Relaxed structures: CoRhAs

Hydrostatic pressure was applied to CoRhAs. The atoms and the lattice relaxed at each pressure.

CoRhAs (P-62m), spin-polarized, unstable to distortion according to a learned potential, relaxed in PBEsol (VASP):
{"group": "P-62m", "cell": {"a": 6.284, "c": 3.519}, "sites": [["As", "1b", 0, 0, 0.5], ["As", "2c", "1/3", "2/3", 0], ["Co", "3g", 0, 0.6071, 0.5], ["Rh", "3f", 0, 0.2657, 0]]}

CoRhAs (P-62m), at 2 GPa, spin-polarized, relaxed in PBEsol (VASP):
{"group": "P-62m", "cell": {"a": 6.271, "c": 3.5}, "sites": [["As", "1b", 0, 0, 0.5], ["As", "2c", "1/3", "2/3", 0], ["Co", "3g", 0, 0.6068, 0.5], ["Rh", "3f", 0, 0.2657, 0]]}

CoRhAs (P-62m), at 4 GPa, spin-polarized, relaxed in PBEsol (VASP):
{"group": "P-62m", "cell": {"a": 6.257, "c": 3.483}, "sites": [["As", "1b", 0, 0, 0.5], ["As", "2c", "1/3", "2/3", 0], ["Co", "3g", 0, 0.6067, 0.5], ["Rh", "3f", 0, 0.2658, 0]]}

CoRhAs (P-62m), at 6 GPa, spin-polarized, relaxed in PBEsol (VASP):
{"group": "P-62m", "cell": {"a": 6.245, "c": 3.466}, "sites": [["As", "1b", 0, 0, 0.5], ["As", "2c", "1/3", "2/3", 0], ["Co", "3g", 0, 0.6065, 0.5], ["Rh", "3f", 0, 0.2659, 0]]}
